Relaxed structures: Mn2FeSn

In Mn2FeSn, every Fe atom was replaced by Cr, Co, Ni or Ru. Each began in the structure of Mn2FeSn, and the atoms and the lattice relaxed within its symmetry.

Mn2FeSn (F-43m), spin-polarized, relaxed in optB88-vdW (VASP):
{"group": "F-43m", "cell": {"a": 6.085}, "sites": [["Fe", "4b", 0, 0, 0.5], ["Mn", "4a", 0, 0, 0], ["Mn", "4c", 0.25, 0.25, 0.25], ["Sn", "4d", 0.25, 0.25, 0.75]]}

Mn2CrSn (F-43m), spin-polarized, relaxed in optB88-vdW (VASP) (doubtful):
{"group": "F-43m", "cell": {"a": 6.122}, "sites": [["Cr", "4b", 0, 0, 0.5], ["Mn", "4a", 0, 0, 0], ["Mn", "4c", 0.25, 0.25, 0.25], ["Sn", "4d", 0.25, 0.25, 0.75]]}

Mn2CrSn (F-43m), spin-polarized, relaxed in HSE03 (our DFT code):
{"group": "F-43m", "cell": {"a": 6.729}, "sites": [["Cr", "4b", 0, 0, 0.5], ["Mn", "4a", 0, 0, 0], ["Mn", "4c", 0.25, 0.25, 0.25], ["Sn", "4d", 0.25, 0.25, 0.75]]}

Mn2NiSn (F-43m), spin-polarized, not the ground state, unstable to distortion according to a learned potential, relaxed in r2SCAN (our DFT code):
{"group": "F-43m", "cell": {"a": 6.247}, "sites": [["Mn", "4a", 0, 0, 0], ["Mn", "4c", 0.25, 0.25, 0.25], ["Ni", "4b", 0, 0, 0.5], ["Sn", "4d", 0.25, 0.25, 0.75]]}

Mn2NiSn (F-43m), spin-polarized, not the ground state, unstable to distortion according to a learned potential, relaxed in PBEsol (our DFT code) (doubtful: the cells may be in different spin or electronic states, so their differences needn't come from the stated change):
{"group": "F-43m", "cell": {"a": 5.942}, "sites": [["Mn", "4a", 0, 0, 0], ["Mn", "4c", 0.25, 0.25, 0.25], ["Ni", "4b", 0, 0, 0.5], ["Sn", "4d", 0.25, 0.25, 0.75]]}

Mn2RuSn (F-43m), held on the lattice of Mn2FeSn, spin-polarized, relaxed in r2SCAN (our DFT code):
{"group": "F-43m", "cell": {"a": 6.202}, "sites": [["Mn", "4a", 0, 0, 0], ["Mn", "4c", 0.25, 0.25, 0.25], ["Ru", "4b", 0, 0, 0.5], ["Sn", "4d", 0.25, 0.25, 0.75]]}

Mn2RuSn (F-43m), held on the lattice of Mn2FeSn, spin-polarized, relaxed in PBEsol (our DFT code) (doubtful):
{"group": "F-43m", "cell": {"a": 5.924}, "sites": [["Mn", "4a", 0, 0, 0], ["Mn", "4c", 0.25, 0.25, 0.25], ["Ru", "4b", 0, 0, 0.5], ["Sn", "4d", 0.25, 0.25, 0.75]]}
